Computed properties of RuCoNi2PtAl5 (Amm2)

RuCoNi2PtAl5 was built from RuCoNi3Al5 (Amm2; itself made from NiAl by substitution) by replacing 33.3% of the Ni by Pt in an ordered pattern.

Structure relaxed by PBE in the program VASP. Also run on that structure: SCAN (VASP). Relaxed separately: the machine-learned potential PET-OMat-S.

Computing times, on virtual CPUs of a shared server
Method | k-points | One run
PBE (VASP) | 10×7×7 | 3.2 min on 12 CPUs
SCAN (VASP) | 10×7×7 | 9.3 min on 16 CPUs
PET-OMat-S | n/a | under 1 s on 1 CPU
One run is the wall time to compute the 10-atom cell from scratch, at fixed geometry with those k-points, plus any analysis of its bands, orbitals and charges, which differs between methods.

The density of states is a broadened average over interpolated bands, and can be 20% or more from the value at the Fermi level itself. The spins were started parallel, and another order may lie lower.

data_RuCoNi2PtAl5
_symmetry_space_group_name_H-M 'Amm2'
_symmetry_Int_Tables_number 38
_cell_length_a 3.045
_cell_length_b 4.115
_cell_length_c 20.533
_cell_angle_alpha 90
_cell_angle_beta 90
_cell_angle_gamma 90
loop_
_atom_site_label
_atom_site_fract_x
_atom_site_fract_y
_atom_site_fract_z
Al1 0.5 0 0.5058
Al2 0.5 0 0.8976
Al3 0.5 0 0.2938
Al4 0.5 0 0.7015
Al5 0.5 0 0.1021
Co1 0 0 0.7988
Pt1 0 0 0.3972
Ni1 0 0 0.198
Ni2 0 0 0.6039
Ru1 0 0 0.0013

Formation energy (eV/atom): PBE gives −0.724, PET-OMat-S gives −0.717
Spin moment per atom (μB): PBE gives 0.11, SCAN gives 0.17
Volume per atom (Å³): PBE gives 12.86, PET-OMat-S gives 12.83
Bulk modulus (GPa): PET-OMat-S gives 172
Density of states within 0.4 eV of E_F (states/eV per atom): PBE gives 0.41, SCAN gives 0.27

It has no band gap in PBE, and the states at the Fermi level are mainly Ni d and Co d.

At 0 K, PET-OMat-S finds no imaginary vibration in a supercell of 80 atoms.